ZrPt2SeTe5 (P3m1)

ZrPt2SeTe5 was modelled from HfPt2SeTe5 (P3m1; itself made from PtTe2 by substitution) by replacing Hf by Zr.

How was it computed?
PBE+D3(BJ): plane-wave DFT (VASP), gave the structure

Computing times, on virtual CPUs of a shared server
Method | k-points | One run
PBE+D3(BJ) (VASP) | 10×10×2 | 3 min on 1 CPU
HSE06 (VASP) | 5×5×1 | 11 min on 2 CPUs
One run is the wall time to compute the 9-atom cell from scratch, at fixed geometry with those k-points, plus any analysis of its bands, orbitals and charges, which differs between methods.

The density of states is a broadened average over interpolated bands, and can be 20% or more from the value at the Fermi level itself.

What does the calculation predict?
Property | PBE+D3(BJ)
Formation energy (eV/atom) | −0.611
Volume per atom (Å³) | 25.25
Density of states at E_F (states/eV per atom) | 0.31

It has no band gap in PBE+D3(BJ), and the states at the Fermi level are mainly Zr d and Te p.

Where are the atoms?
The crystal is trigonal (P3m1). Its primitive cell in POSCAR format:
ZrPt2SeTe5
1.0
1.9877 -3.4428 0
-3.9754 0 0
0 0 -16.6047
Se Te Zr Pt
1 5 1 2
Direct
0 0 0.4312
0 0 0.7587
0.6667 0.3333 0.9056
0.6667 0.3333 0.5915
0 0 0.0727
0.6667 0.3333 0.2331
0.3333 0.6667 0.3425
0.3333 0.6667 0.9886
0.3333 0.6667 0.6761